Relaxed structures: Hf2Te3

One point defect at a time was put into Hf2Te3: Hf vacancy (8-fold site); Hf vacancy (7-fold site); N interstitial. The perfect cell has 30 atoms. Its lattice was held, and the atoms relaxed.

A neutral Hf vacancy (8-fold site) in Hf2Te3 (R-3), 30-atom cell, relaxed in r2SCAN:
{"group": "P-3", "cell": {"a": 7.014, "c": 19.802}, "sites": [["Hf", "1b", 0, 0, 0.5], ["Hf", "2c", 0, 0, 0.165], ["Hf", "2d", "1/3", "2/3", 0.1653], ["Hf", "2d", "1/3", "2/3", 0.5064], ["Hf", "2d", "1/3", "2/3", 0.6658], ["Hf", "2d", "1/3", "2/3", 0.8262], ["Te", "6g", 0.0037, 0.6664, 0.9168], ["Te", "6g", 0.013, 0.68, 0.2567], ["Te", "6g", 0.0137, 0.335, 0.4133]]}

A neutral Hf vacancy (8-fold site) in Hf2Te3 (R-3), 30-atom cell, relaxed in PBEsol:
{"group": "P-3", "cell": {"a": 6.845, "c": 19.735}, "sites": [["Hf", "1b", 0, 0, 0.5], ["Hf", "2c", 0, 0, 0.1622], ["Hf", "2d", "1/3", "2/3", 0.1712], ["Hf", "2d", "1/3", "2/3", 0.3328], ["Hf", "2d", "1/3", "2/3", 0.4934], ["Hf", "2d", "1/3", "2/3", 0.8374], ["Te", "6g", 0.0052, 0.6663, 0.0782], ["Te", "6g", 0.016, 0.6832, 0.7441], ["Te", "6g", 0.0179, 0.3364, 0.589]]}

A neutral Hf vacancy (7-fold site) in Hf2Te3 (R-3), 30-atom cell, relaxed in r2SCAN:
29
Lattice="-7.0139 0 0 -3.5069 -6.0742 0 0 0 19.8017" pbc="T T T"
Te -8.105 -6.066 1.556
Te -4.722 -3.987 1.556
Te -8.214 -2.096 1.556
Hf 0 0 3.178
Hf -3.507 -2.025 3.274
Hf -7.014 -4.049 3.393
Te -2.423 -4.06 5.013
Te -5.811 -1.946 5.013
Te -2.287 -0.069 5.013
Hf -7.014 -4.049 6.584
Te -4.592 -4.04 8.165
Te -1.219 -1.956 8.165
Te -4.71 -0.077 8.165
Hf -7.014 -4.049 9.774
Hf 0 0 9.91
Hf -3.507 -2.025 10.021
Te -5.816 -5.998 11.618
Te -9.3 -4.112 11.618
Te -5.925 -2.038 11.618
Hf -3.507 -2.025 13.288
Te -8.214 -6.052 14.85
Te -4.68 -4.087 14.85
Te -8.148 -2.009 14.85
Hf -7.014 -4.049 16.53
Hf -3.507 -2.025 16.457
Te -5.885 -6.071 18.193
Te -9.33 -4.017 18.193
Te -5.828 -2.061 18.193
Hf 0 0 19.705

A neutral Hf vacancy (7-fold site) in Hf2Te3 (R-3), 30-atom cell, relaxed in PBEsol:
29
Lattice="-6.8446 0 0 -3.4223 -5.9276 0 0 0 19.7348" pbc="T T T"
Te -7.876 -5.911 1.508
Te -4.632 -3.866 1.508
Te -8.026 -2.079 1.508
Hf 0 0 3.161
Hf -3.422 -1.976 3.264
Hf -6.845 -3.952 3.385
Te -2.392 -3.97 5.031
Te -5.664 -1.871 5.031
Te -2.211 -0.087 5.031
Hf -6.845 -3.952 6.566
Te -4.453 -3.936 8.106
Te -1.21 -1.888 8.106
Te -4.605 -0.104 8.106
Hf -6.845 -3.952 9.741
Hf 0 0 9.883
Hf -3.422 -1.976 9.992
Te -5.674 -5.825 11.624
Te -9.052 -4.029 11.624
Te -5.808 -2.002 11.624
Hf -3.422 -1.976 13.249
Te -8.08 -5.887 14.779
Te -4.551 -4.054 14.779
Te -7.903 -1.914 14.779
Hf -3.422 -1.976 16.378
Hf -6.845 -3.952 16.464
Te -2.261 -3.904 18.145
Te -5.672 -2.017 18.145
Te -2.333 -0.007 18.145
Hf 0 0 19.655

A neutral N interstitial in Hf2Te3 (R-3), 30-atom cell, relaxed in r2SCAN:
31
Lattice="-7.0139 0 0 -3.5069 -6.0742 0 0 0 19.8017" pbc="T T T"
Hf -0.228 -0.094 -0.002
Te -4.471 -3.81 1.522
Te -7.975 -2.464 1.501
Te -4.87 -0.097 1.519
N -2.254 -0.089 2.803
Hf -3.217 -1.818 3.21
Hf -0.274 -0.111 3.199
Hf -6.74 -4.466 3.252
Te -9.299 -4.128 4.845
Te -5.78 -2.11 4.857
Te -2.232 -0.211 5.562
Hf -7.011 -4.084 6.627
Te -4.62 -4.02 8.245
Te -4.808 -0.078 8.235
Te -1.259 -2.018 8.282
Hf -7.025 -4.134 9.856
Hf -3.592 -6.072 9.965
Hf -3.593 -2.009 10.078
Te -5.872 -6.028 11.717
Te -9.363 -4.134 11.672
Te -6.021 -2.062 11.677
Hf -3.607 -2.07 13.232
Te -8.35 -6.064 14.791
Te -4.826 -4.19 14.785
Te -8.203 -2.07 14.792
Hf -3.62 -2.096 16.389
Hf -7.139 -4.107 16.509
Hf -0.129 -0.067 16.64
Te -2.422 -4.056 18.215
Te -5.901 -2.154 18.205
Te -2.59 -0.078 18.243

A neutral N interstitial in Hf2Te3 (R-3), 30-atom cell, relaxed in PBEsol:
31
Lattice="-6.8446 0 0 -3.4223 -5.9276 0 0 0 19.7348" pbc="T T T"
Te -4.425 -3.712 1.467
Te -7.835 -2.393 1.453
Te -4.692 -0.077 1.462
N -2.225 -0.055 2.927
Hf -3.184 -1.813 3.234
Hf -0.23 -0.105 3.185
Hf -6.63 -4.289 3.304
Te -9.146 -4.047 4.89
Te -5.623 -2.006 4.902
Te -2.144 -0.254 5.564
Hf -6.844 -3.996 6.562
Te -4.492 -3.933 8.18
Te -1.251 -1.957 8.209
Te -4.68 -0.112 8.166
Hf -6.864 -4.035 9.82
Hf -0.071 -0.014 9.927
Hf -3.502 -1.974 10.051
Te -5.716 -5.859 11.703
Te -9.11 -4.065 11.669
Te -5.903 -2.029 11.674
Hf -3.513 -2.024 13.182
Te -8.158 -5.895 14.693
Te -4.709 -4.122 14.682
Te -7.966 -2.012 14.69
Hf -3.525 -2.05 16.314
Hf -6.952 -4.003 16.442
Hf -0.113 -0.061 16.564
Te -2.346 -3.929 18.181
Te -5.729 -2.116 18.175
Te -2.538 -0.086 18.189
Hf -0.199 -0.084 19.719
